Relaxed structures: Cd5S3Se2

Biaxial strain was applied to Cd5S3Se2 in the (001) plane. Positive strain is tensile. Indices refer to the conventional cell of the ordered crystal (Cm). On the cubic axes of the simpler crystal in which S and Se aren't told apart, (001) is of the type {311}. The atoms and the rest of the lattice relaxed, so that the only stress is the imposed one.

Cd5S3Se2 (Cm), -3% biaxial strain in the (001) plane, relaxed in PBE:
{"group": "Cm", "cell": {"a": 13.731, "b": 4.138, "c": 10.54, "beta": 116.73}, "sites": [["Cd", "2a", 0.0973, 0.5, 0.3977], ["Cd", "2a", 0.2013, 0, 0.8106], ["Cd", "2a", 0.3064, 0.5, 0.2024], ["Cd", "2a", 0.4064, 0, 0.5981], ["Cd", "2a", 0.4931, 0.5, 0.9855], ["S", "2a", 0.2982, 0.5, 0.9543], ["S", "2a", 0.3988, 0, 0.3506], ["S", "2a", 0.499, 0.5, 0.7469], ["Se", "2a", 0.0978, 0.5, 0.1462], ["Se", "2a", 0.2016, 0, 0.5577]]}

Cd5S3Se2 (Cm), -1.5% biaxial strain in the (001) plane, relaxed in PBE:
{"group": "Cm", "cell": {"a": 13.943, "b": 4.202, "c": 10.49, "beta": 118.11}, "sites": [["Cd", "2a", 0.0076, 0, 0.0139], ["Cd", "2a", 0.0939, 0.5, 0.4012], ["Cd", "2a", 0.1941, 0, 0.7971], ["Cd", "2a", 0.2992, 0.5, 0.189], ["Cd", "2a", 0.4032, 0, 0.6016], ["S", "2a", 0.0005, 0, 0.2535], ["S", "2a", 0.1006, 0.5, 0.65], ["S", "2a", 0.2014, 0, 0.0465], ["Se", "2a", 0.2976, 0.5, 0.4428], ["Se", "2a", 0.4017, 0, 0.8544]]}

Cd5S3Se2 (Cm), +1.5% biaxial strain in the (001) plane, relaxed in PBE:
{"group": "Cm", "cell": {"a": 14.368, "b": 4.33, "c": 10.418, "beta": 121.08}, "sites": [["Cd", "2a", 0.0959, 0.5, 0.3996], ["Cd", "2a", 0.1999, 0, 0.8114], ["Cd", "2a", 0.305, 0.5, 0.2035], ["Cd", "2a", 0.4056, 0, 0.5999], ["Cd", "2a", 0.4912, 0.5, 0.9871], ["S", "2a", 0.0002, 0, 0.746], ["S", "2a", 0.2993, 0.5, 0.9521], ["S", "2a", 0.4003, 0, 0.3489], ["Se", "2a", 0.099, 0.5, 0.1448], ["Se", "2a", 0.2037, 0, 0.5565]]}

Cd5S3Se2 (Cm), +3% biaxial strain in the (001) plane, relaxed in PBE:
{"group": "Cm", "cell": {"a": 14.581, "b": 4.394, "c": 10.395, "beta": 122.66}, "sites": [["Cd", "2a", 0.0093, 0, 0.0125], ["Cd", "2a", 0.0945, 0.5, 0.3995], ["Cd", "2a", 0.1954, 0, 0.7963], ["Cd", "2a", 0.3005, 0.5, 0.1885], ["Cd", "2a", 0.4044, 0, 0.5999], ["S", "2a", 0.0994, 0.5, 0.6516], ["S", "2a", 0.2005, 0, 0.0485], ["S", "2a", 0.4995, 0.5, 0.2541], ["Se", "2a", 0.2957, 0.5, 0.4437], ["Se", "2a", 0.4008, 0, 0.8555]]}

Cd5S3Se2 (Cm), +3% biaxial strain in the (001) plane, other dimensions held, relaxed in PBE:
{"group": "Cm", "cell": {"a": 14.579, "b": 4.394, "c": 10.526, "beta": 120.29}, "sites": [["Cd", "2a", 0.0082, 0, 0.0115], ["Cd", "2a", 0.0943, 0.5, 0.3993], ["Cd", "2a", 0.195, 0, 0.7966], ["Cd", "2a", 0.3002, 0.5, 0.189], ["Cd", "2a", 0.4043, 0, 0.6], ["S", "2a", 0.0997, 0.5, 0.6512], ["S", "2a", 0.2007, 0, 0.0484], ["S", "2a", 0.4996, 0.5, 0.2538], ["Se", "2a", 0.2968, 0.5, 0.4448], ["Se", "2a", 0.4011, 0, 0.8554]]}
